Relaxed structures: GaBPSb

One point defect at a time was put into GaBPSb: Sb-on-B antisite; Sb vacancy; Ga interstitial. The perfect cell has 36 atoms. Its lattice was held, and the atoms relaxed.

GaBPSb (P3m1), relaxed in r2SCAN:
{"group": "P3m1", "cell": {"a": 3.755, "c": 6.291}, "sites": [["B", "1c", "2/3", "1/3", 0.9744], ["Ga", "1a", 0, 0, 0.5199], ["P", "1c", "2/3", "1/3", 0.6578], ["Sb", "1a", 0, 0, 0.0999]]}

GaBPSb (P3m1), relaxed in r2SCAN+rVV10:
{"group": "P3m1", "cell": {"a": 3.744, "c": 6.275}, "sites": [["B", "1c", "2/3", "1/3", 0.9746], ["Ga", "1a", 0, 0, 0.5195], ["P", "1c", "2/3", "1/3", 0.6577], ["Sb", "1a", 0, 0, 0.1002]]}

A neutral Sb-on-B antisite in GaBPSb (P3m1), 36-atom cell, relaxed in r2SCAN (doubtful: the result may have an error that comes from the set-up or the analysis):
{"group": "R3m", "cell": {"a": 11.266, "c": 18.873}, "sites": [["B", "3a", 0, 0, 0.1185], ["B", "3a", 0, 0, 0.4533], ["B", "18c", 0.0008, 0.3374, 0.7869], ["Ga", "9b", 0.2173, 0.4346, 0.6082], ["Ga", "9b", 0.2204, 0.4408, 0.2665], ["Ga", "9b", 0.2219, 0.1109, 0.2714], ["P", "3a", 0, 0, 0.2247], ["P", "3a", 0, 0, 0.5595], ["P", "3a", 0, 0, 0.9194], ["P", "18c", 0.0007, 0.3322, 0.891], ["Sb", "3a", 0, 0, 0.7857], ["Sb", "9b", 0.1993, 0.3987, 0.4018], ["Sb", "9b", 0.2205, 0.4411, 0.7461], ["Sb", "9b", 0.2216, 0.4432, 0.0779]]}

A neutral Sb-on-B antisite in GaBPSb (P3m1), 36-atom cell, relaxed in PBEsol (doubtful: the result may have an error that comes from the set-up or the analysis):
{"group": "R3m", "cell": {"a": 11.214, "c": 18.794}, "sites": [["B", "3a", 0, 0, 0.1182], ["B", "3a", 0, 0, 0.4537], ["B", "18c", 0.0009, 0.3375, 0.787], ["Ga", "9b", 0.217, 0.434, 0.6078], ["Ga", "9b", 0.2206, 0.4412, 0.2665], ["Ga", "9b", 0.2208, 0.1104, 0.2719], ["P", "3a", 0, 0, 0.2243], ["P", "3a", 0, 0, 0.5593], ["P", "3a", 0, 0, 0.9177], ["P", "18c", 0.0006, 0.3353, 0.5575], ["Sb", "3a", 0, 0, 0.7854], ["Sb", "9b", 0.1991, 0.3982, 0.4022], ["Sb", "9b", 0.2206, 0.4413, 0.7462], ["Sb", "9b", 0.2222, 0.4444, 0.0782]]}

A neutral Sb-on-B antisite in GaBPSb (P3m1), 36-atom cell, relaxed in r2SCAN+rVV10 (doubtful: the result may have an error that comes from the set-up or the analysis):
{"group": "R3m", "cell": {"a": 11.231, "c": 18.825}, "sites": [["B", "3a", 0, 0, 0.1184], ["B", "3a", 0, 0, 0.4533], ["B", "18c", 0.0008, 0.3374, 0.7869], ["Ga", "9b", 0.2171, 0.4342, 0.6081], ["Ga", "9b", 0.2206, 0.4411, 0.2666], ["Ga", "9b", 0.2216, 0.1108, 0.2716], ["P", "3a", 0, 0, 0.2247], ["P", "3a", 0, 0, 0.5594], ["P", "3a", 0, 0, 0.9191], ["P", "18c", 0.0008, 0.3324, 0.891], ["Sb", "3a", 0, 0, 0.7861], ["Sb", "9b", 0.1995, 0.3991, 0.4019], ["Sb", "9b", 0.2205, 0.4411, 0.746], ["Sb", "9b", 0.2218, 0.4436, 0.0778]]}

A neutral Sb vacancy in GaBPSb (P3m1), 36-atom cell, spin-polarized, relaxed in r2SCAN (doubtful: the result may have an error that comes from the set-up or the analysis):
{"group": "R3m", "cell": {"a": 11.266, "c": 18.873}, "sites": [["B", "9b", 0.0779, 0.539, 0.0122], ["B", "9b", 0.1105, 0.2209, 0.0104], ["B", "9b", 0.111, 0.222, 0.6739], ["Ga", "3a", 0, 0, 0.1833], ["Ga", "3a", 0, 0, 0.4871], ["Ga", "3a", 0, 0, 0.8258], ["Ga", "18c", 0.0011, 0.3304, 0.1586], ["P", "9b", 0.1066, 0.5533, 0.1115], ["P", "9b", 0.1069, 0.2139, 0.1157], ["P", "9b", 0.111, 0.222, 0.7789], ["Sb", "3a", 0, 0, 0.6301], ["Sb", "3a", 0, 0, 0.9667], ["Sb", "18c", 0.0013, 0.3361, 0.632]]}

A neutral Sb vacancy in GaBPSb (P3m1), 36-atom cell, spin-polarized, relaxed in PBEsol (doubtful: the result may have an error that comes from the set-up or the analysis):
{"group": "R3m", "cell": {"a": 11.214, "c": 18.794}, "sites": [["B", "9b", 0.0801, 0.54, 0.0111], ["B", "9b", 0.1102, 0.2204, 0.0107], ["B", "9b", 0.111, 0.222, 0.6737], ["Ga", "3a", 0, 0, 0.1845], ["Ga", "3a", 0, 0, 0.4877], ["Ga", "3a", 0, 0, 0.826], ["Ga", "18c", 0.0012, 0.331, 0.1587], ["P", "9b", 0.1064, 0.2128, 0.1163], ["P", "9b", 0.1071, 0.5536, 0.1106], ["P", "9b", 0.111, 0.2219, 0.7785], ["Sb", "3a", 0, 0, 0.6304], ["Sb", "3a", 0, 0, 0.967], ["Sb", "18c", 0.0015, 0.3317, 0.9655]]}

A neutral Sb vacancy in GaBPSb (P3m1), 36-atom cell, spin-polarized, relaxed in r2SCAN+rVV10 (doubtful: the result may have an error that comes from the set-up or the analysis):
{"group": "R3m", "cell": {"a": 11.231, "c": 18.825}, "sites": [["B", "9b", 0.0796, 0.5398, 0.0117], ["B", "9b", 0.1103, 0.2207, 0.0105], ["B", "9b", 0.111, 0.222, 0.6738], ["Ga", "3a", 0, 0, 0.1847], ["Ga", "3a", 0, 0, 0.4873], ["Ga", "3a", 0, 0, 0.8259], ["Ga", "18c", 0.0011, 0.3305, 0.1586], ["P", "9b", 0.1066, 0.2132, 0.116], ["P", "9b", 0.1069, 0.5535, 0.1114], ["P", "9b", 0.111, 0.2219, 0.7788], ["Sb", "3a", 0, 0, 0.6299], ["Sb", "3a", 0, 0, 0.9666], ["Sb", "18c", 0.0013, 0.3363, 0.6318]]}

A neutral Ga interstitial in GaBPSb (P3m1), 36-atom cell, relaxed in r2SCAN:
{"group": "R3m", "cell": {"a": 11.266, "c": 18.873}, "sites": [["B", "9b", 0.2176, 0.1088, 0.5679], ["B", "9b", 0.2207, 0.1103, 0.229], ["B", "9b", 0.2218, 0.4435, 0.5648], ["Ga", "3a", 0, 0, 0.0952], ["Ga", "9b", 0.093, 0.5465, 0.7129], ["Ga", "9b", 0.1102, 0.5551, 0.0506], ["Ga", "9b", 0.1108, 0.2217, 0.718], ["P", "9b", 0.2113, 0.1057, 0.3332], ["P", "9b", 0.2208, 0.4415, 0.6697], ["P", "9b", 0.221, 0.1105, 0.6721], ["Sb", "9b", 0.103, 0.5515, 0.8565], ["Sb", "9b", 0.1105, 0.2209, 0.5245], ["Sb", "9b", 0.1109, 0.2219, 0.8569]]}

A neutral Ga interstitial in GaBPSb (P3m1), 36-atom cell, relaxed in PBEsol:
{"group": "R3m", "cell": {"a": 11.214, "c": 18.794}, "sites": [["B", "9b", 0.2174, 0.1087, 0.5677], ["B", "9b", 0.2202, 0.1101, 0.2283], ["B", "9b", 0.2218, 0.4436, 0.565], ["Ga", "3a", 0, 0, 0.0956], ["Ga", "9b", 0.0913, 0.5457, 0.7126], ["Ga", "9b", 0.1099, 0.555, 0.0509], ["Ga", "9b", 0.1109, 0.2218, 0.7184], ["P", "9b", 0.2096, 0.1048, 0.3324], ["P", "9b", 0.2209, 0.1104, 0.672], ["P", "9b", 0.221, 0.4421, 0.6699], ["Sb", "9b", 0.1025, 0.5512, 0.8564], ["Sb", "9b", 0.1106, 0.2211, 0.5248], ["Sb", "9b", 0.1109, 0.2218, 0.8574]]}

A neutral Ga interstitial in GaBPSb (P3m1), 36-atom cell, relaxed in r2SCAN+rVV10:
{"group": "R3m", "cell": {"a": 11.231, "c": 18.825}, "sites": [["B", "9b", 0.2176, 0.1088, 0.5679], ["B", "9b", 0.2205, 0.1103, 0.2287], ["B", "9b", 0.2218, 0.4435, 0.5648], ["Ga", "3a", 0, 0, 0.095], ["Ga", "9b", 0.0925, 0.5462, 0.713], ["Ga", "9b", 0.1102, 0.5551, 0.0508], ["Ga", "9b", 0.1108, 0.2216, 0.7182], ["P", "9b", 0.211, 0.1055, 0.3331], ["P", "9b", 0.2208, 0.4416, 0.6698], ["P", "9b", 0.221, 0.1105, 0.6722], ["Sb", "9b", 0.1028, 0.5514, 0.8563], ["Sb", "9b", 0.1105, 0.2209, 0.5244], ["Sb", "9b", 0.1109, 0.2219, 0.8569]]}
